Relaxed structures: Sn3Ge2Si

In Sn3Ge2Si, every Ge atom was replaced by C or Pb. Each began in the structure of Sn3Ge2Si, and the atoms and the lattice relaxed within its symmetry.

Sn3Pb2Si (P3m1), unstable to distortion according to a learned potential, relaxed in r2SCAN (VASP):
{"group": "P3m1", "cell": {"a": 4.58, "c": 22.855}, "sites": [["Pb", "1a", 0, 0, 0.9564], ["Pb", "1b", "1/3", "2/3", 0.0126], ["Pb", "1b", "1/3", "2/3", 0.4891], ["Pb", "1c", "2/3", "1/3", 0.2912], ["Si", "1a", 0, 0, 0.4534], ["Si", "1c", "2/3", "1/3", 0.1735], ["Sn", "1a", 0, 0, 0.3399], ["Sn", "1a", 0, 0, 0.8291], ["Sn", "1b", "1/3", "2/3", 0.141], ["Sn", "1b", "1/3", "2/3", 0.6176], ["Sn", "1c", "2/3", "1/3", 0.6608], ["Sn", "1c", "2/3", "1/3", 0.7855]]}

Sn3Pb2Si (P3m1), unstable to distortion according to a learned potential, relaxed in PBEsol (VASP):
{"group": "P3m1", "cell": {"a": 4.551, "c": 22.815}, "sites": [["Pb", "1a", 0, 0, 0.956], ["Pb", "1b", "1/3", "2/3", 0.0128], ["Pb", "1b", "1/3", "2/3", 0.4895], ["Pb", "1c", "2/3", "1/3", 0.2906], ["Si", "1a", 0, 0, 0.4538], ["Si", "1c", "2/3", "1/3", 0.1731], ["Sn", "1a", 0, 0, 0.3406], ["Sn", "1a", 0, 0, 0.8291], ["Sn", "1b", "1/3", "2/3", 0.1408], ["Sn", "1b", "1/3", "2/3", 0.6175], ["Sn", "1c", "2/3", "1/3", 0.6609], ["Sn", "1c", "2/3", "1/3", 0.7852]]}

Sn3Pb2Si (P3m1), held on the lattice of Sn3Ge2Si, relaxed in r2SCAN (VASP):
{"group": "P3m1", "cell": {"a": 4.298, "c": 21.289}, "sites": [["Pb", "1a", 0, 0, 0.9575], ["Pb", "1b", "1/3", "2/3", 0.0147], ["Pb", "1b", "1/3", "2/3", 0.4875], ["Pb", "1c", "2/3", "1/3", 0.2896], ["Si", "1a", 0, 0, 0.4548], ["Si", "1c", "2/3", "1/3", 0.1708], ["Sn", "1a", 0, 0, 0.3393], ["Sn", "1a", 0, 0, 0.8304], ["Sn", "1b", "1/3", "2/3", 0.143], ["Sn", "1b", "1/3", "2/3", 0.6161], ["Sn", "1c", "2/3", "1/3", 0.6605], ["Sn", "1c", "2/3", "1/3", 0.7858]]}

Sn3Pb2Si (P3m1), held on the lattice of Sn3Ge2Si, relaxed in PBEsol (VASP):
{"group": "P3m1", "cell": {"a": 4.277, "c": 21.277}, "sites": [["Pb", "1a", 0, 0, 0.9575], ["Pb", "1b", "1/3", "2/3", 0.0158], ["Pb", "1b", "1/3", "2/3", 0.4873], ["Pb", "1c", "2/3", "1/3", 0.2888], ["Si", "1a", 0, 0, 0.4549], ["Si", "1c", "2/3", "1/3", 0.17], ["Sn", "1a", 0, 0, 0.3395], ["Sn", "1a", 0, 0, 0.8306], ["Sn", "1b", "1/3", "2/3", 0.1439], ["Sn", "1b", "1/3", "2/3", 0.6156], ["Sn", "1c", "2/3", "1/3", 0.6605], ["Sn", "1c", "2/3", "1/3", 0.7855]]}
